Relaxed structures: Hf2ZrTiO8

In Hf2ZrTiO8, every Ti atom was replaced by Si, Ge or Sn. Each began in the structure of Hf2ZrTiO8, and the atoms and the lattice relaxed within its symmetry.

Hf2ZrSiO8 (Pmm2), unstable to distortion according to a learned potential, relaxed in PBEsol:
{"group": "Pmm2", "cell": {"a": 3.454, "b": 3.474, "c": 10.522}, "sites": [["Hf", "1a", 0, 0, 0.0036], ["Hf", "1d", 0.5, 0.5, 0.75], ["O", "1b", 0, 0.5, 0.097], ["O", "1b", 0, 0.5, 0.3245], ["O", "1b", 0, 0.5, 0.5942], ["O", "1b", 0, 0.5, 0.8476], ["O", "1c", 0.5, 0, 0.174], ["O", "1c", 0.5, 0, 0.4024], ["O", "1c", 0.5, 0, 0.654], ["O", "1c", 0.5, 0, 0.9073], ["Si", "1d", 0.5, 0.5, 0.2484], ["Zr", "1a", 0, 0, 0.4969]]}

Hf2ZrGeO8 (Pmm2), unstable to distortion according to a learned potential, relaxed in PBEsol:
{"group": "Pmm2", "cell": {"a": 3.503, "b": 3.516, "c": 10.517}, "sites": [["Ge", "1d", 0.5, 0.5, 0.2488], ["Hf", "1a", 0, 0, 0.0012], ["Hf", "1d", 0.5, 0.5, 0.7501], ["O", "1b", 0, 0.5, 0.0942], ["O", "1b", 0, 0.5, 0.333], ["O", "1b", 0, 0.5, 0.5956], ["O", "1b", 0, 0.5, 0.8465], ["O", "1c", 0.5, 0, 0.1657], ["O", "1c", 0.5, 0, 0.4051], ["O", "1c", 0.5, 0, 0.6549], ["O", "1c", 0.5, 0, 0.9058], ["Zr", "1a", 0, 0, 0.4992]]}

Hf2ZrSnO8 (Pmm2), unstable to distortion according to a learned potential, relaxed in PBEsol:
{"group": "Pmm2", "cell": {"a": 3.568, "b": 3.574, "c": 10.494}, "sites": [["Hf", "1a", 0, 0, 0.9976], ["Hf", "1d", 0.5, 0.5, 0.7502], ["O", "1b", 0, 0.5, 0.0927], ["O", "1b", 0, 0.5, 0.3466], ["O", "1b", 0, 0.5, 0.5991], ["O", "1b", 0, 0.5, 0.8465], ["O", "1c", 0.5, 0, 0.1524], ["O", "1c", 0.5, 0, 0.4064], ["O", "1c", 0.5, 0, 0.6546], ["O", "1c", 0.5, 0, 0.9021], ["Sn", "1d", 0.5, 0.5, 0.2493], ["Zr", "1a", 0, 0, 0.5026]]}

Hf2ZrSiO8 (Pmm2), held on the lattice of Hf2ZrTiO8, relaxed in PBEsol:
{"group": "Pmm2", "cell": {"a": 3.525, "b": 3.526, "c": 10.311}, "sites": [["Hf", "1a", 0, 0, 0.0034], ["Hf", "1d", 0.5, 0.5, 0.7502], ["O", "1b", 0, 0.5, 0.0973], ["O", "1b", 0, 0.5, 0.3278], ["O", "1b", 0, 0.5, 0.5944], ["O", "1b", 0, 0.5, 0.8475], ["O", "1c", 0.5, 0, 0.1712], ["O", "1c", 0.5, 0, 0.4019], ["O", "1c", 0.5, 0, 0.6534], ["O", "1c", 0.5, 0, 0.907], ["Si", "1d", 0.5, 0.5, 0.2492], ["Zr", "1a", 0, 0, 0.4966]]}
